Relaxed structures: ScNi2AsO6

One point defect at a time was put into ScNi2AsO6: Ni vacancy (site 1 of 2); Ni vacancy (site 2 of 2). The perfect cell has 40 atoms. Its lattice was held, and the atoms relaxed.

ScNi2AsO6 (R3), spin-polarized, relaxed in PBEsol:
{"group": "R3", "cell": {"a": 5.003, "c": 13.731}, "sites": [["As", "3a", 0, 0, 0.3051], ["Ni", "3a", 0, 0, 0.5031], ["Ni", "3a", 0, 0, 0.9953], ["O", "9b", 0.0289, 0.3371, 0.9049], ["O", "9b", 0.0469, 0.6722, 0.0612], ["Sc", "3a", 0, 0, 0.7975]]}

A neutral Ni vacancy (site 1 of 2) in ScNi2AsO6 (R3), 40-atom cell, spin-polarized, relaxed in PBEsol:
{"group": "R3", "cell": {"a": 10.007, "c": 13.731}, "sites": [["As", "3a", 0, 0, 0.693], ["As", "9b", 0.0048, 0.5038, 0.6939], ["Ni", "3a", 0, 0, 0.4924], ["Ni", "9b", 0.0041, 0.5005, 0.0063], ["Ni", "9b", 0.1672, 0.8313, 0.8304], ["O", "9b", 0.0027, 0.3207, 0.4261], ["O", "9b", 0.0037, 0.8237, 0.4275], ["O", "9b", 0.0205, 0.6798, 0.9417], ["O", "9b", 0.0208, 0.8396, 0.1015], ["O", "9b", 0.0307, 0.1965, 0.9366], ["O", "9b", 0.1488, 0.0062, 0.6049], ["O", "9b", 0.1668, 0.1524, 0.7605], ["O", "9b", 0.1674, 0.4808, 0.939], ["Sc", "3a", 0, 0, 0.186], ["Sc", "9b", 0.1685, 0.3417, 0.5404]]}

A neutral Ni vacancy (site 2 of 2) in ScNi2AsO6 (R3), 40-atom cell, spin-polarized, relaxed in PBEsol:
39
Lattice="5.0034 2.8887 -4.5769 5.0034 -2.8887 4.5769 0 -5.7775 -4.5769" pbc="T T T"
Ni 2.5 -4.317 -6.799
Ni 7.482 -4.333 -6.8
Ni 5.005 -0.01 -6.8
O 4.291 -4.334 -5.888
O 6.597 -2.774 -5.889
O 4.095 -1.554 -5.889
As 4.996 -2.886 -4.913
O 5.638 -4.239 -3.836
O 3.501 -2.769 -3.838
O 5.84 -1.656 -3.834
O 3.228 -5.986 -3.683
O 8.216 -5.952 -3.711
O 0.731 -4.142 -3.712
O 8.564 -2.867 -3.683
O 3.194 0.193 -3.683
O 6.04 1.435 -3.712
Sc 7.35 -4.264 -2.791
Sc 2.625 -4.237 -2.785
Sc 5.012 -0.159 -2.79
O 4.295 -7.233 -1.271
O 6.555 -5.652 -1.328
O 1.824 -2.852 -1.326
O 9.11 -1.322 -1.27
O 6.612 -0.156 -1.328
O 1.583 -0.106 -1.27
O 4.039 -4.531 -1.235
O 6.9 -2.899 -1.23
O 4.054 -1.231 -1.231
As 4.993 -5.787 -0.365
As 2.485 -1.433 -0.363
As 7.51 -1.438 -0.363
Ni 2.505 -4.374 -0.113
Ni 7.532 -4.3 -0.116
Ni 4.951 0.017 -0.114
O 5.782 -4.527 0.835
O 3.185 -2.744 0.837
O 6.023 -1.386 0.835
Sc 4.996 -2.887 1.797
Ni 4.996 -2.886 4.562
